Monoclinic Hg2BiSbAs2 from first principles

This crystal was modelled from HgSbAs (R3m) by making a 1 + 1 superlattice of Sb and Bi (11-20) planes (on the ordered crystal's own axes).

Structure relaxed by PBEsol in the program VASP. Also run on that structure: the hybrid HSE06 (VASP). Relaxed separately: the machine-learned potential PET-OMAD-S.

Computing times, on virtual CPUs of a shared Intel Xeon server
Method | k-points | One run
PBEsol (VASP) | 10×6×6 | not given
OFR2 (VASP) | 10×6×6 | not given
r2SCAN (GPAW) | 10×6×6 | 4.7 min on 8 CPUs
HSE06 (VASP) | 10×6×6 | not given
PET-OMAD-S | n/a | under 1 s on 1 CPU
One run is the wall time to compute the 6-atom cell from scratch, at fixed geometry with those k-points, plus any analysis of its bands, orbitals and charges, which differs between methods. HSE06 (VASP) takes its exact exchange from every second k-point along each axis.

HSE06 tends to make a metal's bands too wide and its moments too large, so a GGA is often nearer to measurement. The density of states is a broadened average over interpolated bands, and can be 20% or more from the value at the Fermi level itself.

Monoclinic, Pm (No. 6), with a = 6.359 Å, b = 3.956 Å, c = 6.854 Å, β = 111.4°
As 1a (0.343, 0, 0.784), 1b (0.357, 1/2, 0.281)
Bi 1a (0.627, 0, 0.548)
Sb 1b (0.604, 1/2, 0.030)
Hg 1a (0.013, 0, 0.023), 1b (0.016, 1/2, 0.487)

At 0 K, PET-OMAD-S finds no imaginary vibration in a supercell of 48 atoms. In PBEsol it is unstable against its elements.

Property | Method and value
Formation energy (eV/atom) | PBEsol gives 0.077, PET-OMAD-S gives 0.070
Volume per atom (Å³) | PBEsol gives 26.76, PET-OMAD-S gives 26.69
Bulk modulus (GPa) | PET-OMAD-S gives 24
Density of states within 0.4 eV of E_F (states/eV per atom) | PBEsol gives 0.32, HSE06 gives 0.25

It has no band gap in PBEsol. It has none in HSE06 either. r2SCAN in the program VASP has no result, as it relaxes the crystal to another structure.